Relaxed structures: WNb6

In WNb6, a fraction x of the Nb atoms was replaced by Ta. Every composition used one cell of 7 atoms with 6 of these sites, and the atoms and the lattice relaxed.

WNb6 (C2/m), relaxed in r2SCAN (VASP):
{"group": "C2/m", "cell": {"a": 18.906, "b": 4.653, "c": 2.816, "beta": 96.01}, "sites": [["Nb", "4i", 0.0695, 0.5, 0.7151], ["Nb", "4i", 0.1406, 0, 0.4279], ["Nb", "4i", 0.2138, 0.5, 0.1442], ["W", "2a", 0, 0, 0]]}

WNb6 (C2/m), relaxed in PBEsol (VASP):
{"group": "C2/m", "cell": {"a": 18.786, "b": 4.617, "c": 2.779, "beta": 95.75}, "sites": [["Nb", "4i", 0.0697, 0.5, 0.7131], ["Nb", "4i", 0.1408, 0, 0.4277], ["Nb", "4i", 0.2138, 0.5, 0.1435], ["W", "2a", 0, 0, 0]]}

WTa2Nb4 (C2/m), relaxed in PBEsol (VASP):
{"group": "C2/m", "cell": {"a": 18.661, "b": 4.612, "c": 2.815, "beta": 96.09}, "sites": [["Nb", "4i", 0.0698, 0.5, 0.7214], ["Nb", "4i", 0.2138, 0.5, 0.1303], ["Ta", "4i", 0.1408, 0, 0.4259], ["W", "2a", 0, 0, 0]]}

WTa4Nb2 (Cm), relaxed in PBEsol (VASP):
{"group": "Cm", "cell": {"a": 18.694, "b": 4.591, "c": 2.835, "beta": 95.98}, "sites": [["Nb", "2a", 0.2138, 0.5, 0.1446], ["Nb", "2a", 0.4302, 0, 0.2753], ["Ta", "2a", 0.0698, 0.5, 0.7249], ["Ta", "2a", 0.1411, 0, 0.4129], ["Ta", "2a", 0.286, 0, 0.8738], ["Ta", "2a", 0.359, 0.5, 0.5641], ["W", "2a", 0.0001, 0, 0.0045]]}

WTa5Nb (Cm), relaxed in r2SCAN (VASP):
{"group": "Cm", "cell": {"a": 18.847, "b": 4.622, "c": 2.862, "beta": 95.85}, "sites": [["Nb", "2a", 0.2138, 0.5, 0.1452], ["Ta", "2a", 0.0697, 0.5, 0.733], ["Ta", "2a", 0.1408, 0, 0.4095], ["Ta", "2a", 0.286, 0, 0.8726], ["Ta", "2a", 0.3592, 0.5, 0.5744], ["Ta", "2a", 0.4305, 0, 0.2673], ["W", "2a", 0.5, 0.5, 0.998]]}

WTa5Nb (Cm), relaxed in PBEsol (VASP):
{"group": "Cm", "cell": {"a": 18.716, "b": 4.588, "c": 2.839, "beta": 95.84}, "sites": [["Nb", "2a", 0.2139, 0.5, 0.1449], ["Ta", "2a", 0.0699, 0.5, 0.7291], ["Ta", "2a", 0.141, 0, 0.4123], ["Ta", "2a", 0.286, 0, 0.87], ["Ta", "2a", 0.359, 0.5, 0.574], ["Ta", "2a", 0.4303, 0, 0.2713], ["W", "2a", 0.4999, 0.5, 0.9984]]}

WTa6 (C2/m), relaxed in r2SCAN (VASP):
{"group": "C2/m", "cell": {"a": 18.861, "b": 4.632, "c": 2.858, "beta": 95.94}, "sites": [["Ta", "4i", 0.0696, 0.5, 0.7321], ["Ta", "4i", 0.1407, 0, 0.4236], ["Ta", "4i", 0.214, 0.5, 0.1446], ["W", "2a", 0, 0, 0]]}

WTa6 (C2/m), relaxed in PBEsol (VASP):
{"group": "C2/m", "cell": {"a": 18.723, "b": 4.593, "c": 2.839, "beta": 95.88}, "sites": [["Ta", "4i", 0.0698, 0.5, 0.7284], ["Ta", "4i", 0.1409, 0, 0.4246], ["Ta", "4i", 0.214, 0.5, 0.1445], ["W", "2a", 0, 0, 0]]}
